Relaxed structures: Fe5Al8

In Fe5Al8, one Fe atom in 10 (12-fold site) was replaced by Be or Sc. All runs used one cell of 26 atoms, in which the atoms and the lattice relaxed.

Fe5Al8 (I-43m), spin-polarized, relaxed in BEEF-vdW (VASP):
{"group": "I-43m", "cell": {"a": 8.821}, "sites": [["Al", "8c", 0.1059, 0.1059, 0.1059], ["Al", "24g", 0.0385, 0.311, 0.311], ["Fe", "8c", 0.1687, 0.1687, 0.8313], ["Fe", "12e", 0, 0, 0.3596]]}

Be substituting for Fe (12-fold site) in Fe5Al8 (I-43m), 1 in 10, spin-polarized, relaxed in r2SCAN (VASP):
{"group": "R3m", "cell": {"a": 12.463, "c": 7.531}, "sites": [["Al", "3a", 0, 0, 0.7713], ["Al", "9b", 0.0982, 0.1965, 0.5565], ["Al", "9b", 0.1396, 0.0698, 0.0601], ["Al", "9b", 0.2187, 0.4375, 0.0496], ["Al", "18c", 0.0358, 0.3474, 0.7157], ["Be", "3a", 0, 0, 0.3274], ["Fe", "9b", 0.0971, 0.5486, 0.9029], ["Fe", "9b", 0.1105, 0.5553, 0.5549], ["Fe", "9b", 0.2153, 0.4305, 0.4117]]}

Be substituting for Fe (12-fold site) in Fe5Al8 (I-43m), 1 in 10, spin-polarized, relaxed in PBEsol (VASP):
{"group": "R3m", "cell": {"a": 12.339, "c": 7.536}, "sites": [["Al", "3a", 0, 0, 0.7716], ["Al", "9b", 0.0987, 0.1974, 0.5583], ["Al", "9b", 0.1426, 0.0713, 0.058], ["Al", "9b", 0.2195, 0.439, 0.0532], ["Al", "18c", 0.0318, 0.3454, 0.7147], ["Be", "3a", 0, 0, 0.3166], ["Fe", "9b", 0.1002, 0.5501, 0.9057], ["Fe", "9b", 0.1076, 0.5538, 0.5552], ["Fe", "9b", 0.2163, 0.4327, 0.4109]]}

Be substituting for Fe (12-fold site) in Fe5Al8 (I-43m), 1 in 10, spin-polarized, relaxed in BEEF-vdW (VASP):
{"group": "R3m", "cell": {"a": 12.452, "c": 7.614}, "sites": [["Al", "3a", 0, 0, 0.7742], ["Al", "9b", 0.0979, 0.1957, 0.5587], ["Al", "9b", 0.1422, 0.0711, 0.0598], ["Al", "9b", 0.2196, 0.4392, 0.0538], ["Al", "18c", 0.032, 0.3457, 0.7117], ["Be", "3a", 0, 0, 0.3183], ["Fe", "9b", 0.0998, 0.5499, 0.9066], ["Fe", "9b", 0.1073, 0.5536, 0.5549], ["Fe", "9b", 0.216, 0.4321, 0.4121]]}

Sc substituting for Fe (12-fold site) in Fe5Al8 (I-43m), 1 in 10, spin-polarized, relaxed in r2SCAN (VASP):
{"group": "R3m", "cell": {"a": 12.822, "c": 7.513}, "sites": [["Al", "3a", 0, 0, 0.7552], ["Al", "9b", 0.1083, 0.2167, 0.5541], ["Al", "9b", 0.1388, 0.0694, 0.0509], ["Al", "9b", 0.2133, 0.4265, 0.038], ["Al", "18c", 0.0368, 0.3476, 0.7373], ["Fe", "9b", 0.0929, 0.5465, 0.8943], ["Fe", "9b", 0.1107, 0.2214, 0.8875], ["Fe", "9b", 0.2184, 0.4369, 0.3918], ["Sc", "3a", 0, 0, 0.3712]]}

Sc substituting for Fe (12-fold site) in Fe5Al8 (I-43m), 1 in 10, spin-polarized, relaxed in PBEsol (VASP):
{"group": "R3m", "cell": {"a": 12.548, "c": 7.549}, "sites": [["Al", "3a", 0, 0, 0.7502], ["Al", "9b", 0.1096, 0.2193, 0.5601], ["Al", "9b", 0.1516, 0.0758, 0.0302], ["Al", "9b", 0.2138, 0.4276, 0.0297], ["Al", "18c", 0.0248, 0.3387, 0.7638], ["Fe", "9b", 0.1012, 0.5506, 0.8923], ["Fe", "9b", 0.1074, 0.5537, 0.5621], ["Fe", "9b", 0.2181, 0.4363, 0.3609], ["Sc", "3a", 0, 0, 0.3615]]}

Sc substituting for Fe (12-fold site) in Fe5Al8 (I-43m), 1 in 10, spin-polarized, relaxed in BEEF-vdW (VASP):
{"group": "R3m", "cell": {"a": 12.782, "c": 7.566}, "sites": [["Al", "3a", 0, 0, 0.7536], ["Al", "9b", 0.1078, 0.2156, 0.5552], ["Al", "9b", 0.14, 0.07, 0.0482], ["Al", "9b", 0.2134, 0.4267, 0.0407], ["Al", "18c", 0.0355, 0.3472, 0.737], ["Fe", "9b", 0.0976, 0.5488, 0.8966], ["Fe", "9b", 0.1096, 0.5548, 0.5537], ["Fe", "9b", 0.2181, 0.4363, 0.3921], ["Sc", "3a", 0, 0, 0.365]]}
